Relaxed structures: NbC

One point defect at a time was put into NbC: C vacancy; H interstitial. The perfect cell has 32 atoms. Its lattice was held, and the atoms relaxed.

A neutral C vacancy in NbC (F-43m), 32-atom cell, relaxed in PBEsol (VASP):
{"group": "I-43m", "cell": {"a": 9.597}, "sites": [["C", "6b", 0, 0, 0.5], ["C", "24g", 0.0055, 0.2514, 0.2514], ["Nb", "8c", 0.1234, 0.1234, 0.1234], ["Nb", "24g", 0.1215, 0.1215, 0.6311]]}

A neutral H interstitial in NbC (F-43m), 32-atom cell, relaxed in PBEsol (VASP):
{"group": "I-43m", "cell": {"a": 9.597}, "sites": [["C", "8c", 0.248, 0.248, 0.752], ["C", "12d", 0, 0.25, 0.5], ["C", "12e", 0, 0, 0.2569], ["H", "2a", 0, 0, 0], ["Nb", "8c", 0.1206, 0.1206, 0.8794], ["Nb", "24g", 0.1243, 0.373, 0.627]]}
